Computed properties of In2GeSiO7 (Cm)

The starting structure is that of In2Ge2O7 (C2/m), with half of the Ge replaced by Si in one ordered arrangement.

We optimised the atoms and lattice with plane-wave PBE, keeping the symmetry. We then ran the hybrid PBEsol0 and r2SCAN on the result. For comparison we relaxed it with the machine-learned potential MACE-MPA-0.

Computing times, on virtual CPUs of a shared Intel Xeon (Granite Rapids) server
Method | k-points | One run
PBE | 5×5×6 | 90 s on 1 CPU
r2SCAN | 5×5×6 | 68 s on 1 CPU
PBEsol0 | 3×3×3 | 3.8 min on 1 CPU
MACE-MPA-0 | n/a | under 1 s on 1 CPU
One run is the wall time to compute the 11-atom cell from scratch, at fixed geometry with those k-points, plus any analysis of its bands, orbitals and charges, which differs between methods.

The crystal is monoclinic (Cm). Its primitive cell in extended XYZ format, in Å:
11
Lattice="3.3595 -4.4292 0.001 3.3595 4.4292 0.001 -1.066 0 4.7704" pbc="T T T"
O 1.325 -1.359 1.046
O 4.25 -1.489 3.756
O 4.25 1.489 3.756
O 1.325 1.359 1.046
O -0.458 0 2.515
O 1.992 0 3.336
O 3.835 0 1.219
Si 1.064 0 1.96
Ge 4.534 0 2.837
In 3.341 1.703 0.002
In 3.341 -1.703 0.002

In has 6 O at 2.12 to 2.30 Å; Si has 4 O at 1.62 to 1.66 Å; Ge has 4 O at 1.76 to 1.77 Å.

Property | Method and value
Band gap (eV) | PBE gives 2.26, PBEsol0 gives 4.62, r2SCAN gives 2.86
Formation energy (eV/atom) | PBE gives −1.902, MACE-MPA-0 gives −2.097
Volume per atom (Å³) | PBE gives 12.91, MACE-MPA-0 gives 12.95
Harmonic-mean electron mass (m_e) | PBE gives 0.287, r2SCAN gives 0.307

In PBE the gap is direct; the valence edge is mainly O p; the conduction edge is mainly In s and O s.

At 0 K, MACE-MPA-0 finds no imaginary vibration in a supercell of 22 atoms.